Computed properties of W2O2IBr3 (P1)

W2O2IBr3 was built from NbOBr2 (C2) by replacing 25% of the Br by I in an ordered pattern, then replacing Nb by W.

How was it computed?
Our DFT code relaxed the cell in r2SCAN+rVV10, with our DFT code's soft PAW datasets, plane waves to 500 eV, Gaussian smearing of 0.1 eV. A copy was also relaxed with rVV10 (our DFT code).

Computing times, on virtual CPUs of a shared AMD EPYC server
Method | k-points | One run
r2SCAN+rVV10 (our DFT code) | 9×5×5 | 2.4 min on 1 CPU
r2SCAN+rVV10 (VASP) | 9×5×5 | not given
rVV10 (our DFT code) | 9×5×5 | 1.8 min on 1 CPU
r2SCAN (our DFT code) | 9×5×5 | 89 s on 1 CPU
TM (VASP) | 9×5×5 | not given
HISS (our DFT code) | 5×3×3 | 1.9 min on 1 CPU
HSE06 (our DFT code) | 9×5×5 | 1.9 min on 6 CPUs
One run is the wall time to compute the 8-atom cell from scratch, at fixed geometry with those k-points, plus any analysis of its bands, orbitals and charges, which differs between methods.

To within 0.02 Å, the relaxed crystal has the higher symmetry Cm. A machine-learned potential finds that this structure, once disturbed, distorts and gains at least 16 meV per atom. In a test of crystals so near a higher symmetry, about one in twenty had stopped over 1 meV per atom short of its minimum. The formation energy's elemental references include the Br2 molecule and the I2 molecule. The density of states is a broadened average over interpolated bands, and can be 20% or more from the value at the Fermi level itself.

Where are the atoms?
data_W2O2IBr3
_symmetry_space_group_name_H-M 'P1'
_symmetry_Int_Tables_number 1
_cell_length_a 3.795
_cell_length_b 6.89
_cell_length_c 7.316
_cell_angle_alpha 76.41
_cell_angle_beta 74.97
_cell_angle_gamma 90
loop_
_atom_site_label
_atom_site_fract_x
_atom_site_fract_y
_atom_site_fract_z
O1 0.4742 0.7103 0.9963
O2 0.4746 0.292 0.9953
I1 0.8353 0.9325 0.2742
Br1 0.0971 0.0623 0.7502
Br2 0.8199 0.4226 0.3048
Br3 0.1292 0.5787 0.6857
W1 0.9737 0.7 0.9971
W2 0.9741 0.3018 0.9963

What does the calculation predict?
Property | Method and value
Formation energy (eV/atom) | r2SCAN+rVV10 gives −1.252, rVV10 gives −1.246
Volume per atom (Å³) | r2SCAN+rVV10 gives 22.40, rVV10 gives 22.98
Density of states at E_F (states/eV per atom) | r2SCAN+rVV10 gives 0.27, rVV10 gives 0.30

It has no band gap in r2SCAN+rVV10, and the states at the Fermi level are mainly W d. It has none in HSE06 either. Local-orbital LDA in the program SIESTA disagrees on the volume per atom, giving 20.75 Å³.